Orthorhombic RuNiGe2 from first principles

RuNiGe2 was modelled from PdNiGe2 (Pmc21; itself made from NiGe by substitution) by replacing Pd by Ru.

The DFT code relaxed the cell in LDA, with the DFT code's soft PAW datasets, plane waves to 420 eV, Gaussian smearing of 0.1 eV. A copy was also relaxed with the machine-learned potential PET-OMat-S.

Computing times, on virtual CPUs of a shared Intel Xeon (Granite Rapids) server
Method | k-points | One run
LDA | 11×7×7 | 1.9 min on 2 CPUs
r2SCAN | 11×7×7 | 4.5 min on 1 CPU
PET-OMat-S | n/a | under 1 s on 1 CPU
One run is the wall time to compute the 8-atom cell from scratch, at fixed geometry with those k-points, plus any analysis of its bands, orbitals and charges, which differs between methods.

The density of states is a broadened average over interpolated bands, and can be 20% or more from the value at the Fermi level itself. The orbitals' densities at the program's own Fermi level add up to more than the LDA density of states. Two such values in three are over 10% too low, and some by half. The properties listed below are for a state with no moment on Ni.

The crystal is orthorhombic (Pmc21). Its primitive cell in fractional coordinates:
a, b, c = 3.113, 6.099, 5.677 Å; α, β, γ = 90°, 90°, 90°
Ni 0.5 0.444 0.4955
Ni 0.5 0.556 0.9955
Ge 0.5 0.8037 0.3081
Ge 0 0.6738 0.6915
Ge 0.5 0.1963 0.8081
Ge 0 0.3262 0.1915
Ru 0 0.0588 0.5049
Ru 0 0.9412 0.0049

Property | LDA | PET-OMat-S
Formation energy (eV/atom) | −0.341 | −0.262
Volume per atom (Å³) | 13.47 | 14.34
Bulk modulus (GPa) | n/a | 158
Density of states at E_F (states/eV per atom) | 0.20 | n/a

It has no band gap in LDA, and the states at the Fermi level are mainly Ru d and Ni d.

At 0 K, PET-OMat-S finds no imaginary vibration in a supercell of 16 atoms.